Relaxed structures: Al3B5N8

Hydrostatic pressure was applied to Al3B5N8. The atoms and the lattice relaxed at each pressure.

Al3B5N8 (Pmm2), at 2 GPa, relaxed in rev-vdW-DF2 (VASP):
{"group": "Pmm2", "cell": {"a": 5.435, "b": 6.235, "c": 4.813}, "sites": [["Al", "1b", 0, 0.5, 0.5017], ["Al", "2e", 0.2504, 0, 0.9952], ["B", "1a", 0, 0, 0.4946], ["B", "1c", 0.5, 0, 0.4951], ["B", "1d", 0.5, 0.5, 0.5257], ["B", "2f", 0.2606, 0.5, 0.003], ["N", "1a", 0, 0, 0.7835], ["N", "1b", 0, 0.5, 0.1249], ["N", "1c", 0.5, 0, 0.7833], ["N", "1d", 0.5, 0.5, 0.1864], ["N", "2e", 0.2493, 0, 0.3578], ["N", "2f", 0.2794, 0.5, 0.6964]]}

Al3B5N8 (Pmm2), at 4 GPa, relaxed in rev-vdW-DF2 (VASP):
{"group": "Pmm2", "cell": {"a": 5.422, "b": 6.037, "c": 4.808}, "sites": [["Al", "1b", 0, 0.5, 0.4992], ["Al", "2e", 0.2503, 0, 0.9979], ["B", "1a", 0, 0, 0.497], ["B", "1c", 0.5, 0, 0.4985], ["B", "1d", 0.5, 0.5, 0.523], ["B", "2f", 0.2606, 0.5, 0], ["N", "1a", 0, 0, 0.7855], ["N", "1b", 0, 0.5, 0.1224], ["N", "1c", 0.5, 0, 0.7864], ["N", "1d", 0.5, 0.5, 0.1836], ["N", "2e", 0.2495, 0, 0.3605], ["N", "2f", 0.2796, 0.5, 0.6939]]}

Al3B5N8 (Pmm2), at 8 GPa, relaxed in rev-vdW-DF2 (VASP):
{"group": "Pmm2", "cell": {"a": 5.397, "b": 5.763, "c": 4.796}, "sites": [["Al", "1b", 0, 0.5, 0.4907], ["Al", "2e", 0.2503, 0, 0.0067], ["B", "1a", 0, 0, 0.5057], ["B", "1c", 0.5, 0, 0.5073], ["B", "1d", 0.5, 0.5, 0.5147], ["B", "2f", 0.2607, 0.5, 0.9908], ["N", "1a", 0, 0, 0.7934], ["N", "1b", 0, 0.5, 0.1139], ["N", "1c", 0.5, 0, 0.7947], ["N", "1d", 0.5, 0.5, 0.1752], ["N", "2e", 0.2494, 0, 0.3691], ["N", "2f", 0.2796, 0.5, 0.6857]]}
